Relaxed structures: HfTi2V2N5

Films of HfTi2V2N5 with (110) faces were cut to different thicknesses. Each has the bulk's composition, and bare surfaces. Indices refer to the conventional cell of the ordered crystal (I4/mmm). The in-plane lattice was held at the bulk's, and all atoms relaxed.

The (110) surface of HfTi2V2N5 (I4/mmm), 4.2 Å film, relaxed in r2SCAN:
20
Lattice="10.9004 -0.0006 0 -0.8313 4.1757 0 0 0 15.1149" pbc="T T F"
N 8.334 1.659 6.322
N 1.736 2.516 6.322
Hf -0.416 2.088 6.446
N 4.227 0.842 6.486
N 5.842 3.334 6.486
N 0 0 6.603
Ti 6.333 1.261 6.599
Ti 3.736 2.914 6.599
V 2.255 0.449 6.728
V 7.814 3.726 6.728
V 8.229 1.638 8.387
V 1.84 2.537 8.387
Ti 4.151 0.826 8.516
N -0.416 2.088 8.512
Ti 5.918 3.349 8.516
N 6.258 1.246 8.629
N 3.811 2.929 8.629
Hf 0 0 8.669
N 2.151 0.428 8.793
N 7.918 3.747 8.793

The (110) surface of HfTi2V2N5 (I4/mmm), 4.2 Å film, relaxed in PBEsol:
20
Lattice="10.8129 -0.0057 0 -0.8266 4.152 0 0 0 15.1149" pbc="T T F"
N 8.253 1.643 6.411
Hf -0.413 2.076 6.436
N 1.734 2.503 6.411
N 4.173 0.831 6.491
N 5.813 3.316 6.491
N 0 0 6.607
Ti 6.246 1.243 6.595
Ti 3.74 2.903 6.595
V 2.214 0.441 6.7
V 7.772 3.705 6.7
V 8.185 1.629 8.415
V 1.801 2.517 8.415
Ti 4.154 0.827 8.52
N -0.413 2.076 8.508
Ti 5.833 3.319 8.52
N 6.226 1.24 8.624
N 3.76 2.907 8.624
Hf 0 0 8.679
N 2.147 0.427 8.703
N 7.84 3.719 8.703

The (110) surface of HfTi2V2N5 (I4/mmm), 6.3 Å film, relaxed in r2SCAN:
30
Lattice="10.9004 -0.0006 0 -0.8313 4.1757 0 0 0 17.2298" pbc="T T F"
N 0 0 6.357
N 8.325 1.657 6.431
N 1.744 2.518 6.431
N 4.203 0.837 6.464
Hf -0.416 2.088 6.49
N 5.866 3.338 6.464
Ti 6.329 1.26 6.648
Ti 3.74 2.915 6.648
V 2.235 0.445 6.723
V 7.834 3.73 6.723
Hf 0 0 8.615
N 2.134 0.425 8.615
Ti 4.16 0.828 8.615
N 6.239 1.242 8.615
V 8.281 1.648 8.615
N -0.416 2.088 8.615
V 1.788 2.527 8.615
N 3.83 2.933 8.615
Ti 5.909 3.347 8.615
N 7.935 3.75 8.615
V 2.235 0.445 10.507
V 7.834 3.73 10.507
Ti 6.329 1.26 10.582
Ti 3.74 2.915 10.582
Hf -0.416 2.088 10.74
N 4.203 0.837 10.766
N 8.325 1.657 10.798
N 1.744 2.518 10.798
N 5.866 3.338 10.766
N 0 0 10.873

The (110) surface of HfTi2V2N5 (I4/mmm), 6.3 Å film, relaxed in PBEsol:
30
Lattice="10.8129 -0.0057 0 -0.8266 4.152 0 0 0 17.2298" pbc="T T F"
N 0 0 6.349
N 4.161 0.828 6.47
N 8.251 1.643 6.451
Hf -0.413 2.076 6.504
N 1.736 2.504 6.451
N 5.825 3.318 6.47
V 2.202 0.438 6.73
Ti 6.263 1.247 6.656
Ti 3.723 2.899 6.656
V 7.785 3.708 6.73
Hf 0 0 8.615
N 2.127 0.424 8.615
Ti 4.137 0.824 8.615
N 6.201 1.235 8.615
V 8.224 1.637 8.615
N -0.413 2.076 8.615
V 1.762 2.509 8.615
N 3.785 2.912 8.615
Ti 5.849 3.323 8.615
N 7.859 3.723 8.615
V 2.202 0.438 10.499
V 7.785 3.708 10.499
Ti 6.263 1.247 10.574
Ti 3.723 2.899 10.574
Hf -0.413 2.076 10.725
N 4.161 0.828 10.76
N 8.251 1.643 10.779
N 1.736 2.504 10.779
N 5.825 3.318 10.76
N 0 0 10.88
